Relaxed structures: Ge2SbGaTe5

Biaxial strain was applied to Ge2SbGaTe5 in the (0001) plane. Positive strain is tensile. Indices refer to the conventional cell of the ordered crystal (P3m1). The atoms and the rest of the lattice relaxed, so that the only stress is the imposed one.

Ge2SbGaTe5 (P3m1), -0.5% biaxial strain in the (0001) plane, relaxed in rev-vdW-DF2 (VASP):
{"group": "P3m1", "cell": {"a": 4.179, "c": 16.818}, "sites": [["Ga", "1a", 0, 0, 0.3236], ["Ge", "1b", "1/3", "2/3", 0.1105], ["Ge", "1c", "2/3", "1/3", 0.9014], ["Sb", "1a", 0, 0, 0.6758], ["Te", "1a", 0, 0, 0.0047], ["Te", "1b", "1/3", "2/3", 0.4056], ["Te", "1b", "1/3", "2/3", 0.799], ["Te", "1c", "2/3", "1/3", 0.2093], ["Te", "1c", "2/3", "1/3", 0.57]]}

Ge2SbGaTe5 (P3m1), +0.5% biaxial strain in the (0001) plane, relaxed in rev-vdW-DF2 (VASP):
{"group": "P3m1", "cell": {"a": 4.221, "c": 16.63}, "sites": [["Ga", "1a", 0, 0, 0.3241], ["Ge", "1b", "1/3", "2/3", 0.1106], ["Ge", "1c", "2/3", "1/3", 0.9012], ["Sb", "1a", 0, 0, 0.6751], ["Te", "1a", 0, 0, 0.005], ["Te", "1b", "1/3", "2/3", 0.4061], ["Te", "1b", "1/3", "2/3", 0.799], ["Te", "1c", "2/3", "1/3", 0.2097], ["Te", "1c", "2/3", "1/3", 0.5692]]}

Ge2SbGaTe5 (P3m1), +1% biaxial strain in the (0001) plane, other dimensions held, relaxed in rev-vdW-DF2 (VASP):
{"group": "P3m1", "cell": {"a": 4.242, "c": 16.724}, "sites": [["Ga", "1a", 0, 0, 0.3236], ["Ge", "1b", "1/3", "2/3", 0.1102], ["Ge", "1c", "2/3", "1/3", 0.9014], ["Sb", "1a", 0, 0, 0.6763], ["Te", "1a", 0, 0, 0.0046], ["Te", "1b", "1/3", "2/3", 0.4046], ["Te", "1b", "1/3", "2/3", 0.7994], ["Te", "1c", "2/3", "1/3", 0.2086], ["Te", "1c", "2/3", "1/3", 0.5713]]}
